Relaxed structures: LaPd2Ge2

Shear strain was applied to LaPd2Ge2 between [100] and [001]. The strain is the decrease of the right angle between them, in hundredths of a radian. Indices refer to the conventional cell of the ordered crystal (I4/mmm). Only the atoms relaxed in the strained cells.

LaPd2Ge2 (I4/mmm), +2.25% shear strain between [100] and [001], relaxed in r2SCAN (VASP):
{"group": "C2/m", "cell": {"a": 10.946, "b": 4.384, "c": 4.384, "beta": 112.31}, "sites": [["Ge", "4i", 0.1241, 0.5, 0.6232], ["La", "2a", 0, 0, 0], ["Pd", "4i", 0.25, 0.5, 0.2445]]}

LaPd2Ge2 (I4/mmm), +2.25% shear strain between [100] and [001], relaxed in PBE (GPAW):
{"group": "C2/m", "cell": {"a": 11.016, "b": 4.41, "c": 4.41, "beta": 112.3}, "sites": [["Ge", "4i", 0.1244, 0.5, 0.6242], ["La", "2a", 0, 0, 0], ["Pd", "4i", 0.25, 0, 0.7546]]}

LaPd2Ge2 (I4/mmm), +4.5% shear strain between [100] and [001], relaxed in r2SCAN (VASP):
{"group": "C2/m", "cell": {"a": 10.856, "b": 4.384, "c": 4.385, "beta": 111.22}, "sites": [["Ge", "4i", 0.1241, 0.5, 0.6225], ["La", "2a", 0, 0, 0], ["Pd", "4i", 0.2499, 0.5, 0.2392]]}

LaPd2Ge2 (I4/mmm), +4.5% shear strain between [100] and [001], relaxed in PBE (GPAW):
{"group": "C2/m", "cell": {"a": 10.926, "b": 4.41, "c": 4.411, "beta": 111.21}, "sites": [["Ge", "4i", 0.1244, 0.5, 0.6242], ["La", "2a", 0, 0, 0], ["Pd", "4i", 0.2499, 0.5, 0.2408]]}

LaPd2Ge2 (I4/mmm), +6.75% shear strain between [100] and [001], relaxed in r2SCAN (VASP):
{"group": "C2/m", "cell": {"a": 10.768, "b": 4.384, "c": 4.386, "beta": 110.11}, "sites": [["Ge", "4i", 0.1242, 0.5, 0.6222], ["La", "2a", 0, 0, 0], ["Pd", "4i", 0.2499, 0.5, 0.2344]]}

LaPd2Ge2 (I4/mmm), +6.75% shear strain between [100] and [001], relaxed in PBE (GPAW):
{"group": "C2/m", "cell": {"a": 10.837, "b": 4.41, "c": 4.412, "beta": 110.1}, "sites": [["Ge", "4i", 0.1245, 0.5, 0.6244], ["La", "2a", 0, 0, 0], ["Pd", "4i", 0.2498, 0.5, 0.2365]]}

LaPd2Ge2 (I4/mmm), +6.75% shear strain between [100] and [001], relaxed in PBEsol (VASP):
{"group": "C2/m", "cell": {"a": 10.718, "b": 4.342, "c": 4.344, "beta": 109.99}, "sites": [["Ge", "4i", 0.1244, 0.5, 0.6226], ["La", "2a", 0, 0, 0], ["Pd", "4i", 0.2499, 0.5, 0.2342]]}
